Relaxed structures: GaAlN2

In GaAlN2, every Al atom was replaced by Y or In. Each began in the structure of GaAlN2, and the atoms and the lattice relaxed within its symmetry.

GaAlN2 (P-4m2), relaxed in TPSS (VASP):
{"group": "P-4m2", "cell": {"a": 3.156, "c": 4.442}, "sites": [["Al", "1c", 0.5, 0.5, 0.5], ["Ga", "1a", 0, 0, 0], ["N", "2g", 0, 0.5, 0.262]]}

GaYN2 (P-4m2), relaxed in PBEsol (VASP):
{"group": "P-4m2", "cell": {"a": 3.457, "c": 4.833}, "sites": [["Ga", "1a", 0, 0, 0], ["N", "2g", 0, 0.5, 0.2142], ["Y", "1c", 0.5, 0.5, 0.5]]}

GaYN2 (P-4m2), relaxed in TPSS (VASP):
{"group": "P-4m2", "cell": {"a": 3.495, "c": 4.859}, "sites": [["Ga", "1a", 0, 0, 0], ["N", "2g", 0, 0.5, 0.2141], ["Y", "1c", 0.5, 0.5, 0.5]]}
